Relaxed structures: GaAlNP

In GaAlNP, every P atom was replaced by As or Sb. Each began in the structure of GaAlNP, and the atoms and the lattice relaxed within its symmetry.

GaAlNAs (Pmc21), held on the lattice of GaAlNP, relaxed in PBEsol (VASP):
{"group": "Pmc2_1", "cell": {"a": 3.505, "b": 6.039, "c": 5.686}, "sites": [["Al", "2b", 0.5, 0.1233, 0.5444], ["As", "2a", 0, 0.3306, 0.3746], ["Ga", "2a", 0, 0.2844, 0.9587], ["N", "2b", 0.5, 0.1408, 0.8723]]}
